Relaxed structures: WAlO4

In WAlO4, one Al atom in 6 was replaced by Zr, Hf or Ta. All runs used one cell of 36 atoms, in which the atoms and the lattice relaxed.

Zr substituting for Al in WAlO4 (C2/m), 1 in 6, spin-polarized, relaxed in r2SCAN (doubtful: the cell's symmetry or starting geometry may have kept it from a lower structure):
36
Lattice="-4.4174 2.937 -4.5832 4.7641 2.9371 -4.5628 0.1731 -5.8776 -4.5755" pbc="T T T"
O -1.027 -1.455 -10.482
O 1.232 0.073 -10.018
W 0.289 4.224 -9.167
W 0.347 -1.472 -9.148
W 0.292 1.672 -9.144
O -0.539 -3.017 -8.277
O 4.019 -2.991 -8.175
O -0.607 0.07 -8.246
O -0.762 2.943 -8.078
O 1.721 -1.489 -7.814
O -2.893 -1.303 -7.826
O -2.894 1.528 -7.752
O 1.666 1.46 -7.8
O 1.626 4.237 -7.739
Al 2.599 -0.013 -6.988
Zr -2.036 -2.939 -6.868
Al 2.555 -2.94 -6.857
Al -1.954 0.107 -6.915
Al 2.473 2.827 -6.806
Al -2.079 2.948 -6.733
O 3.445 -1.45 -5.994
O -1.107 -1.303 -5.982
O 3.414 1.408 -5.968
O -1.179 -4.575 -5.907
O -1.147 1.473 -5.921
O -3.363 0.016 -5.628
O 1.284 -0.009 -5.644
O 1.092 -2.888 -5.538
O 1.127 2.864 -5.475
O -3.435 2.874 -5.419
W 0.173 -4.407 -4.576
W 0.23 -1.287 -4.554
W 0.228 1.262 -4.577
O -0.809 -2.875 -3.737
O -0.883 -0.018 -3.528
O 1.493 1.447 -3.143

Zr substituting for Al in WAlO4 (C2/m), 1 in 6, spin-polarized, relaxed in r2SCAN+rVV10 (doubtful: the cell's symmetry or starting geometry may have kept it from a lower structure):
36
Lattice="-4.4088 2.9334 -4.5734 4.7509 2.9337 -4.5491 0.1707 -5.8712 -4.5642" pbc="T T T"
O -1.031 -1.454 -10.455
O 1.225 0.073 -9.993
W 0.342 -1.472 -9.125
W 0.287 1.669 -9.12
W 0.284 4.221 -9.143
O -0.539 -3.016 -8.255
O -0.61 0.069 -8.224
O 4.006 -2.988 -8.149
O -0.765 2.94 -8.056
O 1.716 -1.488 -7.795
O -2.889 -1.299 -7.808
O 1.659 1.457 -7.78
O -2.89 1.525 -7.732
O 1.618 4.231 -7.719
Al 2.591 -0.014 -6.971
Zr -2.036 -2.935 -6.853
Al -1.953 0.108 -6.898
Al 2.546 -2.938 -6.838
Al 2.464 2.823 -6.788
Al -2.078 2.944 -6.716
O 3.435 -1.45 -5.979
O -1.108 -1.301 -5.968
O 3.404 1.407 -5.952
O -1.181 -4.572 -5.892
O -1.147 1.473 -5.906
O -3.356 0.016 -5.617
O 1.282 -0.01 -5.632
O 1.088 -2.884 -5.527
O 1.123 2.86 -5.462
O -3.427 2.87 -5.405
W 0.169 -4.401 -4.565
W 0.226 1.258 -4.565
W 0.228 -1.286 -4.543
O -0.81 -2.871 -3.728
O -0.884 -0.019 -3.517
O 1.489 1.445 -3.132

Hf substituting for Al in WAlO4 (C2/m), 1 in 6, spin-polarized, relaxed in r2SCAN (doubtful: the cell's symmetry or starting geometry may have kept it from a lower structure):
36
Lattice="-4.4176 2.9319 -4.5842 4.7616 2.9331 -4.5604 0.1707 -5.8688 -4.575" pbc="T T T"
O -1.03 -1.453 -10.483
O 1.236 0.071 -10.023
W 0.286 4.217 -9.168
W 0.343 -1.469 -9.147
W 0.291 1.668 -9.145
O -0.55 -3.01 -8.271
O 4.009 -2.985 -8.177
O -0.609 0.069 -8.244
O -0.763 2.938 -8.076
O 1.716 -1.486 -7.811
O -2.892 -1.32 -7.825
O -2.894 1.521 -7.754
O 1.664 1.461 -7.799
O 1.625 4.248 -7.739
Al 2.594 -0.012 -6.984
Hf -2.038 -2.936 -6.867
Al 2.552 -2.935 -6.855
Al -1.953 0.1 -6.914
Al 2.468 2.83 -6.805
Al -2.079 2.942 -6.734
O 3.441 -1.448 -5.992
O -1.11 -1.318 -5.98
O 3.409 1.409 -5.965
O -1.184 -4.552 -5.909
O -1.149 1.469 -5.92
O -3.361 0.015 -5.632
O 1.278 -0.008 -5.642
O 1.094 -2.886 -5.533
O 1.124 2.861 -5.475
O -3.441 2.87 -5.429
W 0.171 -4.402 -4.575
W 0.229 -1.287 -4.55
W 0.224 1.262 -4.574
O -0.806 -2.873 -3.729
O -0.885 -0.018 -3.527
O 1.491 1.446 -3.143

Hf substituting for Al in WAlO4 (C2/m), 1 in 6, spin-polarized, relaxed in PBEsol (doubtful):
36
Lattice="-4.4251 2.9105 -4.591 4.777 2.9162 -4.5713 0.1703 -5.8397 -4.59" pbc="T T T"
O -1.023 -1.448 -10.51
O 1.245 0.054 -10.051
W 0.347 -1.467 -9.17
W 0.299 1.649 -9.165
W 0.292 4.19 -9.196
O -0.55 -2.988 -8.288
O -0.605 0.047 -8.259
O 4.034 -2.948 -8.195
O -0.749 2.918 -8.091
O 1.717 -1.487 -7.829
O -2.899 -1.316 -7.84
O 1.672 1.445 -7.822
O -2.892 1.503 -7.768
O 1.637 4.231 -7.768
Al 2.596 -0.02 -6.994
Hf -2.041 -2.926 -6.884
Al 2.56 -2.923 -6.874
Al -1.955 0.09 -6.92
Al 2.479 2.815 -6.83
Al -2.072 2.925 -6.756
O 3.443 -1.447 -6.001
O -1.113 -1.326 -5.982
O 3.416 1.402 -5.981
O -1.184 -4.536 -5.928
O -1.148 1.459 -5.927
O 1.273 -0.013 -5.658
O 1.085 -2.897 -5.553
O -3.371 0.01 -5.646
O 1.129 2.858 -5.49
O -3.438 2.87 -5.434
W 0.171 -4.381 -4.588
W 0.232 -1.285 -4.553
W 0.225 1.256 -4.584
O -0.815 -2.882 -3.744
O -0.882 -0.021 -3.532
O 1.506 1.441 -3.157

Hf substituting for Al in WAlO4 (C2/m), 1 in 6, spin-polarized, relaxed in r2SCAN+rVV10 (doubtful: the cell's symmetry or starting geometry may have kept it from a lower structure):
36
Lattice="-4.4091 2.9281 -4.5744 4.7487 2.9294 -4.5471 0.1684 -5.8619 -4.5639" pbc="T T T"
O -1.034 -1.452 -10.456
O 1.229 0.072 -9.999
W 0.338 -1.468 -9.124
W 0.286 1.667 -9.122
W 0.282 4.213 -9.144
O -0.552 -3.008 -8.249
O 3.995 -2.982 -8.152
O -0.612 0.069 -8.222
O -0.767 2.935 -8.054
O 1.711 -1.484 -7.792
O -2.887 -1.317 -7.807
O 1.658 1.458 -7.78
O -2.89 1.517 -7.735
O 1.618 4.242 -7.718
Al 2.586 -0.012 -6.968
Hf -2.036 -2.933 -6.851
Al -1.952 0.1 -6.897
Al 2.543 -2.932 -6.837
Al 2.46 2.826 -6.787
Al -2.078 2.938 -6.717
O 3.431 -1.447 -5.977
O -1.11 -1.316 -5.966
O -1.185 -4.549 -5.894
O 3.398 1.409 -5.949
O -1.149 1.468 -5.905
O -3.354 0.015 -5.621
O 1.275 -0.009 -5.631
O 1.091 -2.882 -5.522
O 1.12 2.857 -5.463
O -3.433 2.865 -5.417
W 0.169 -4.397 -4.563
W 0.222 1.259 -4.562
W 0.227 -1.287 -4.54
O -0.807 -2.869 -3.721
O -0.886 -0.018 -3.516
O 1.487 1.445 -3.133

Ta substituting for Al in WAlO4 (C2/m), 1 in 6, relaxed in r2SCAN:
36
Lattice="-4.4244 2.8615 -4.6286 4.7908 2.8594 -4.6271 0.1852 -5.7167 -4.6248" pbc="T T T"
O -0.96 -1.376 -10.653
O 1.468 0.038 -10.257
O 1.294 2.875 -10.169
W 0.37 -1.251 -9.268
W 0.304 4.433 -9.309
W 0.315 1.313 -9.239
O -0.531 -2.854 -8.373
O -0.592 2.878 -8.321
O 3.841 -2.865 -8.223
O -0.775 0.01 -8.221
O 1.68 -1.41 -7.862
O 1.685 1.374 -7.866
O -2.929 -1.414 -7.817
O -2.892 1.483 -7.813
O 1.676 4.296 -7.847
Ta -1.835 -2.87 -6.964
Al 2.675 -0.029 -7.032
Al -1.896 2.898 -6.95
Al 2.466 -2.849 -6.894
Al 2.429 2.778 -6.939
Al -2.121 0.084 -6.829
O 3.454 1.44 -6.066
O -1.157 -4.424 -6.034
O 3.459 -1.455 -6.046
O -1.144 -1.321 -6.018
O -1.124 1.433 -6.011
O 1.324 -0.032 -5.663
O 1.083 -2.868 -5.561
O -3.292 2.861 -5.637
O 1.131 2.861 -5.576
W 0.25 1.256 -4.658
W 0.198 -4.464 -4.6
W 0.259 -1.293 -4.552
O -0.758 -2.866 -3.737
O -0.918 -0.009 -3.626
O 1.496 1.412 -3.218

Ta substituting for Al in WAlO4 (C2/m), 1 in 6, relaxed in PBEsol:
36
Lattice="-4.427 2.8622 -4.6329 4.7845 2.8597 -4.6229 0.1812 -5.7182 -4.6251" pbc="T T T"
O -0.968 -1.375 -10.654
O 1.459 0.038 -10.254
O 1.282 2.872 -10.166
W 0.363 -1.257 -9.269
W 0.298 4.427 -9.308
W 0.307 1.313 -9.24
O -0.535 -2.854 -8.38
O -0.594 2.878 -8.324
O 3.835 -2.868 -8.224
O -0.783 0.009 -8.226
O 1.669 -1.411 -7.861
O 1.673 1.373 -7.866
O -2.933 -1.421 -7.825
O -2.901 1.484 -7.817
O 1.667 4.304 -7.848
Ta -1.839 -2.871 -6.962
Al 2.664 -0.03 -7.028
Al -1.905 2.898 -6.952
Al 2.459 -2.852 -6.891
Al 2.421 2.781 -6.939
Al -2.126 0.082 -6.837
O 3.449 1.441 -6.061
O -1.157 -4.427 -6.035
O 3.455 -1.457 -6.042
O -1.147 -1.319 -6.018
O -1.127 1.434 -6.014
O 1.319 -0.031 -5.658
O 1.073 -2.868 -5.557
O -3.298 2.86 -5.634
O 1.122 2.865 -5.573
W 0.242 1.262 -4.657
W 0.193 -4.458 -4.598
W 0.25 -1.292 -4.555
O -0.758 -2.866 -3.739
O -0.923 -0.008 -3.628
O 1.49 1.411 -3.216

Ta substituting for Al in WAlO4 (C2/m), 1 in 6, relaxed in r2SCAN+rVV10:
36
Lattice="-4.414 2.8584 -4.6208 4.7751 2.8556 -4.6154 0.1833 -5.7097 -4.6151" pbc="T T T"
O -0.961 -1.372 -10.633
O 1.463 0.04 -10.234
O 1.289 2.871 -10.146
W 0.3 4.428 -9.288
W 0.366 -1.248 -9.249
W 0.309 1.313 -9.219
O -0.534 -2.85 -8.361
O -0.598 2.875 -8.303
O 3.822 -2.861 -8.204
O -0.782 0.01 -8.203
O -2.926 -1.409 -7.799
O 1.67 -1.408 -7.843
O 1.675 1.372 -7.848
O -2.888 1.481 -7.795
O 1.666 4.29 -7.828
Al 2.665 -0.028 -7.017
Ta -1.83 -2.865 -6.949
Al 2.456 -2.847 -6.878
Al 2.419 2.774 -6.924
Al -1.894 2.895 -6.936
Al -2.119 0.084 -6.816
O 3.443 1.437 -6.054
O -1.154 -4.422 -6.024
O 3.448 -1.454 -6.033
O -1.141 -1.317 -6.006
O -1.122 1.433 -6.001
O 1.322 -0.033 -5.651
O 1.079 -2.866 -5.55
O -3.28 2.858 -5.628
O 1.128 2.858 -5.564
W 0.196 -4.461 -4.59
W 0.248 1.255 -4.649
W 0.257 -1.293 -4.543
O -0.761 -2.863 -3.731
O -0.921 -0.009 -3.619
O 1.488 1.41 -3.208
